Crystal record: Ca3Co6NiB2 (R-3m)

The starting structure is that of Ca3Ni7B2 (R-3m), with the Ni on one of its sites replaced by Co.

VASP relaxed the atoms and the lattice in PBE, with PBE PAW potentials (B, Ca_pv, Co, Ni_pv), a 520 eV cutoff, Gaussian smearing of 0.1 eV and 6×6×6 k-points along the computed cell's own vectors. The spins are collinear and spin–orbit coupling is left out, so no moment has an orbital part. An atom's moment is the part within a sphere round it, so the atoms' moments needn't add up to the cell's. In a test, such moments on V to Ni lay typically 0.2 to 0.4 μB from measured ordered moments. In a test, a search of spin orders like the one below ended with antiparallel spins for three in four known antiferromagnets, and with parallel ones for seven in eight ferromagnets.

Computing times, on virtual CPUs of a shared server
Method | k-points | Work | Runs | Total CPU time
PBE (VASP) | 6×6×6 | 1 cell of 12 atoms, relaxed | 6 | 15 h
A total includes any relaxation, mostly from another method's geometry, and further runs for band edges, spin states, other properties or references, whose cells and meshes can differ.

The PBE formation energy is against the pure elements, each relaxed by the same method, and has no fitted corrections. In a test on known compounds, such values lay typically 0.05 eV per atom from measured enthalpies, and over 0.18 in one case of ten. It doesn't show whether the crystal is stable against other compounds.

The crystal is trigonal, R-3m (No. 166, hexagonal axes), with a = 5.108 Å, c = 21.404 Å. These and the sites are of the conventional cell, and the computed one has 12 atoms.

Element | Site | Position | Spin moment in PBE (μB)
B | 6c | 0, 0, 0.1696 | −0.06
Ca | 6c | 0, 0, 0.3563 | −0.10
Ca | 3b | 0, 0, 1/2 | −0.10
Co | 18h | 0.3232, 0.1616, 0.1012 | 0.83
Ni | 3a | 0, 0, 0 | 0.33

Property | Method and value
Net spin moment of the 12-atom cell | PBE gives 4.71 μB
Formation energy | PBE gives −0.101 eV/atom
Volume | PBE gives 13.43 Å³ per atom

In PBE the state given has parallel spins, and no gap or one of under 0.1 eV. Its spins started with sizes of 2.5 μB on Co and 1.5 μB on Ni. The crystal was first relaxed from a start with parallel spins, and two other patterns of signs were then tried at that geometry. The first state is the one given. The nearest other had antiparallel spins that cancel, and lay 4 meV per atom of Co above it. So small a difference leaves the true order open. The relaxation kept the symmetry of the atoms and their starting spins. Any distortions of under 0.02 Å were then averaged out.